Relaxed structures: In5As3Sb2

In In5As3Sb2, every In atom was replaced by Al or Ga. Each began in the structure of In5As3Sb2, and the atoms and the lattice relaxed within its symmetry.

In5As3Sb2 (I-4m2), relaxed in r2SCAN (our DFT code):
{"group": "I-4m2", "cell": {"a": 4.456, "c": 31.322}, "sites": [["As", "2a", 0, 0, 0], ["As", "4e", 0, 0, 0.4058], ["In", "2c", 0, 0.5, 0.25], ["In", "4f", 0, 0.5, 0.047], ["In", "4f", 0, 0.5, 0.6414], ["Sb", "4e", 0, 0, 0.1958]]}

In5As3Sb2 (I-4m2), relaxed in LDA (CP2K):
{"group": "I-4m2", "cell": {"a": 4.406, "c": 30.899}, "sites": [["As", "2a", 0, 0, 0], ["As", "4e", 0, 0, 0.4056], ["In", "2c", 0, 0.5, 0.25], ["In", "4f", 0, 0.5, 0.0471], ["In", "4f", 0, 0.5, 0.6418], ["Sb", "4e", 0, 0, 0.1959]]}

Al5As3Sb2 (I-4m2), relaxed in PBEsol (our DFT code):
{"group": "I-4m2", "cell": {"a": 4.156, "c": 29.227}, "sites": [["Al", "2c", 0, 0.5, 0.25], ["Al", "4f", 0, 0.5, 0.0466], ["Al", "4f", 0, 0.5, 0.6403], ["As", "2a", 0, 0, 0], ["As", "4e", 0, 0, 0.4066], ["Sb", "4e", 0, 0, 0.1952]]}

Al5As3Sb2 (I-4m2), relaxed in LDA (CP2K):
{"group": "I-4m2", "cell": {"a": 4.123, "c": 28.982}, "sites": [["Al", "2c", 0, 0.5, 0.25], ["Al", "4f", 0, 0.5, 0.0468], ["Al", "4f", 0, 0.5, 0.6408], ["As", "2a", 0, 0, 0], ["As", "4e", 0, 0, 0.4063], ["Sb", "4e", 0, 0, 0.1954]]}

Ga5As3Sb2 (I-4m2), relaxed in r2SCAN (our DFT code):
{"group": "I-4m2", "cell": {"a": 4.148, "c": 29.179}, "sites": [["As", "2a", 0, 0, 0], ["As", "4e", 0, 0, 0.4058], ["Ga", "2c", 0, 0.5, 0.25], ["Ga", "4f", 0, 0.5, 0.047], ["Ga", "4f", 0, 0.5, 0.6414], ["Sb", "4e", 0, 0, 0.1958]]}

Ga5As3Sb2 (I-4m2), relaxed in PBEsol (our DFT code):
{"group": "I-4m2", "cell": {"a": 4.141, "c": 29.086}, "sites": [["As", "2a", 0, 0, 0], ["As", "4e", 0, 0, 0.4058], ["Ga", "2c", 0, 0.5, 0.25], ["Ga", "4f", 0, 0.5, 0.047], ["Ga", "4f", 0, 0.5, 0.6413], ["Sb", "4e", 0, 0, 0.1958]]}

Ga5As3Sb2 (I-4m2), relaxed in LDA (CP2K):
{"group": "I-4m2", "cell": {"a": 4.111, "c": 28.854}, "sites": [["As", "2a", 0, 0, 0], ["As", "4e", 0, 0, 0.4056], ["Ga", "2c", 0, 0.5, 0.25], ["Ga", "4f", 0, 0.5, 0.0471], ["Ga", "4f", 0, 0.5, 0.6417], ["Sb", "4e", 0, 0, 0.1959]]}

Ga5As3Sb2 (I-4m2), held on the lattice of In5As3Sb2, relaxed in r2SCAN (our DFT code):
{"group": "I-4m2", "cell": {"a": 4.455, "c": 31.327}, "sites": [["As", "2a", 0, 0, 0], ["As", "4e", 0, 0, 0.4053], ["Ga", "2c", 0, 0.5, 0.25], ["Ga", "4f", 0, 0.5, 0.0472], ["Ga", "4f", 0, 0.5, 0.6422], ["Sb", "4e", 0, 0, 0.1962]]}

Ga5As3Sb2 (I-4m2), held on the lattice of In5As3Sb2, relaxed in PBEsol (our DFT code):
{"group": "I-4m2", "cell": {"a": 4.438, "c": 31.146}, "sites": [["As", "2b", 0, 0, 0.5], ["As", "4e", 0, 0, 0.0947], ["Ga", "2d", 0, 0.5, 0.75], ["Ga", "4f", 0, 0.5, 0.1422], ["Ga", "4f", 0, 0.5, 0.5473], ["Sb", "4e", 0, 0, 0.3038]]}

Ga5As3Sb2 (I-4m2), held on the lattice of In5As3Sb2, relaxed in LDA (CP2K):
{"group": "I-4m2", "cell": {"a": 4.407, "c": 30.899}, "sites": [["As", "2a", 0, 0, 0], ["As", "4e", 0, 0, 0.4051], ["Ga", "2c", 0, 0.5, 0.25], ["Ga", "4f", 0, 0.5, 0.0474], ["Ga", "4f", 0, 0.5, 0.6426], ["Sb", "4e", 0, 0, 0.1963]]}
